Orthorhombic MoHfS4 from first principles

MoHfS4 was modelled from VSnS4 (Cmmm; itself made from SnO2 by substitution) by replacing V by Mo, then replacing Sn by Hf.

How was it computed?
Structure relaxed by r2SCAN in the program VASP. Relaxed separately: PBEsol (VASP) and the machine-learned potential PET-OMat-S.

Computing times, on virtual CPUs of a shared server
Method | k-points | One run
r2SCAN (VASP) | 6×6×9 | not given
r2SCAN (GPAW) | 6×6×9 | 4 min on 6 CPUs
PBEsol (VASP) | 6×6×9 | not given
LAK (VASP) | 6×6×9 | not given
PET-OMat-S | n/a | under 1 s on 1 CPU
One run is the wall time to compute the 6-atom cell from scratch, at fixed geometry with those k-points, plus any analysis of its bands, orbitals and charges, which differs between methods.

The cell's proportions changed by 23% as it relaxed. A machine-learned potential finds that this structure, once disturbed, distorts and gains at least 75 meV per atom. The density of states is a broadened average over interpolated bands, and can be 20% or more from the value at the Fermi level itself. The formation energy's elemental references include the S8 molecule.

Where are the atoms?
The crystal is orthorhombic (Cmmm). Its primitive cell in extended XYZ format, in Å:
6
Lattice="4.2099 -4.2444 0 4.2099 4.2444 0 0 0 3.464" pbc="T T T"
S 1.753 0 1.732
S 6.667 0 1.732
S 4.21 -1.66 0
S 4.21 1.66 0
Mo 4.21 0 1.732
Hf 0 0 0

What is known of its stability?
At 0 K, PET-OMat-S finds almost no stiffness against one strain.

What does the calculation predict?
Property | Method and value
Formation energy (eV/atom) | r2SCAN gives −1.033, PBEsol gives −0.919, PET-OMat-S gives −0.864
Volume per atom (Å³) | r2SCAN gives 20.63, PBEsol gives 19.96, PET-OMat-S gives 20.92
Density of states at E_F (states/eV per atom) | r2SCAN gives 0.77, PBEsol gives 0.72

It has no band gap in r2SCAN, and the states at the Fermi level are mainly Mo d.